RhRu6 (R-3m)

This crystal was modelled from IrCo6 (R-3m; itself made from Co by substitution) by replacing Co by Ru, then replacing Ir by Rh.

Method
Structure relaxed by r2SCAN in our DFT code. Relaxed separately: the hybrid HSE06 (our DFT code), PBEsol (our DFT code) and the machine-learned potential PET-OMAD-S.

Computing times, on virtual CPUs of a shared AMD EPYC server
Method | k-points | One run
r2SCAN (our DFT code) | 15×15×15 | 3.7 min on 2 CPUs
r2SCAN (VASP) | 15×15×15 | not given
PBEsol (our DFT code) | 15×15×15 | 2.7 min on 1 CPU
r2SCAN+rVV10 (our DFT code) | 15×15×15 | 77 s on 2 CPUs
HSE06 (our DFT code) | 12×12×12 | 49 s on 16 CPUs
PET-OMAD-S | n/a | under 1 s on 1 CPU
One run is the wall time to compute the 7-atom cell from scratch, at fixed geometry with those k-points, plus any analysis of its bands, orbitals and charges, which differs between methods.

HSE06 tends to make a metal's bands too wide and its moments too large, so a GGA is often nearer to measurement. The density of states is a broadened average over interpolated bands, and can be 20% or more from the value at the Fermi level itself.

Properties
Property | r2SCAN | HSE06 | PBEsol | PET-OMAD-S
Formation energy (eV/atom) | 0.094 | 0.115 | 0.090 | 0.100
Volume per atom (Å³) | 13.57 | 13.28 | 13.39 | 13.38
Bulk modulus (GPa) | n/a | n/a | 336 | 317
Density of states at E_F (states/eV per atom) | 1.04 | 0.80 | 1.05 | n/a
Shear modulus (GPa) | n/a | n/a | 205 | 201
Debye temperature from elasticity (K) | n/a | n/a | 562 | 556
Highest phonon at Γ (cm⁻¹) | n/a | n/a | 234 | 231

It has no band gap in r2SCAN, and the states at the Fermi level are mainly Ru d. It has none in HSE06 either.

Stability
At 0 K, PBEsol finds no imaginary vibration at the zone centre. In r2SCAN it is unstable against its elements.

Structure
data_RhRu6
_symmetry_space_group_name_H-M 'R-3m'
_symmetry_Int_Tables_number 166
_cell_length_a 2.676
_cell_length_b 2.676
_cell_length_c 45.949
_cell_angle_alpha 90
_cell_angle_beta 90
_cell_angle_gamma 120
loop_
_atom_site_label
_atom_site_fract_x
_atom_site_fract_y
_atom_site_fract_z
Ru1 0 0 0.2851
Ru2 0 0 0.4284
Ru3 0 0 0.1429
Rh1 0 0 0